Relaxed structures: FeNi4Zn3

The amount of Pt in FeNi4Zn3 was varied, by putting it in place of one Ni atom (next to 4 Ni and 8 Zn) in cells of 32, 16 and 8 atoms. In each cell the atoms and the lattice relaxed.

FeNi4Zn3 (P4/mmm), spin-polarized, relaxed in LDA (VASP):
{"group": "P4/mmm", "cell": {"a": 2.566, "c": 13.272}, "sites": [["Fe", "1a", 0, 0, 0], ["Ni", "2h", 0.5, 0.5, 0.121], ["Ni", "2h", 0.5, 0.5, 0.3743], ["Zn", "1b", 0, 0, 0.5], ["Zn", "2g", 0, 0, 0.2487]]}

Pt substituting for Ni (next to 4 Ni and 8 Zn) in FeNi4Zn3 (P4/mmm), 6.25% Pt, spin-polarized, relaxed in PBEsol (our DFT code):
{"group": "I4mm", "cell": {"a": 5.23, "c": 26.884}, "sites": [["Fe", "8c", 0.2495, 0.2495, 0.2492], ["Ni", "2a", 0, 0, 0.0649], ["Ni", "2a", 0, 0, 0.1889], ["Ni", "2a", 0, 0, 0.3095], ["Ni", "2a", 0, 0, 0.5639], ["Ni", "2a", 0, 0, 0.6894], ["Ni", "2a", 0, 0, 0.8089], ["Ni", "2a", 0, 0, 0.9372], ["Ni", "4b", 0, 0.5, 0.0645], ["Ni", "4b", 0, 0.5, 0.1892], ["Ni", "4b", 0, 0.5, 0.3091], ["Ni", "4b", 0, 0.5, 0.4373], ["Pt", "2a", 0, 0, 0.4373], ["Zn", "8c", 0.2455, 0.2455, 0.0023], ["Zn", "8c", 0.2456, 0.2456, 0.8723], ["Zn", "8c", 0.2494, 0.2494, 0.6263]]}

Pt substituting for Ni (next to 4 Ni and 8 Zn) in FeNi4Zn3 (P4/mmm), 12.5% Pt, spin-polarized, relaxed in PBEsol (our DFT code):
16
Lattice="-2.6255 2.6255 0 -2.6255 -2.6255 0 2.6255 0 13.5251" pbc="T T T"
Ni -1.313 -1.313 1.562
Ni -1.313 1.313 1.559
Zn -2.626 0 3.252
Zn 0 0 3.252
Pt -1.313 -1.313 5.066
Ni -1.313 1.313 5.065
Zn -2.626 0 6.881
Zn 0 0 6.881
Ni -1.313 -1.313 8.546
Ni -1.313 1.313 8.547
Zn -2.626 0 10.198
Zn 0 0 10.198
Ni -1.313 -1.313 11.877
Ni -1.313 1.313 11.877
Fe -2.626 0 13.483
Fe 0 0 13.483

Pt substituting for Ni (next to 4 Ni and 8 Zn) in FeNi4Zn3 (P4/mmm), 25% Pt, spin-polarized, relaxed in PBEsol (our DFT code):
8
Lattice="2.7145 0 0 0 2.7145 0 0 0 13.0588" pbc="T T T"
Ni 1.357 1.357 1.435
Zn 0 0 3.053
Pt 1.357 1.357 4.89
Zn 0 0 6.726
Ni 1.357 1.357 8.318
Zn 0 0 9.881
Ni 1.357 1.357 11.473
Fe 0 0 12.988

Pt substituting for Ni (next to 4 Ni and 8 Zn) in FeNi4Zn3 (P4/mmm), 25% Pt, spin-polarized, relaxed in LDA (VASP):
8
Lattice="2.6807 0 0 0 2.6807 0 0 0 12.9808" pbc="T T T"
Ni 1.34 1.34 1.417
Zn 0 0 3.013
Pt 1.34 1.34 4.858
Zn 0 0 6.7
Ni 1.34 1.34 8.279
Zn 0 0 9.833
Ni 1.34 1.34 11.406
Fe 0 0 12.907
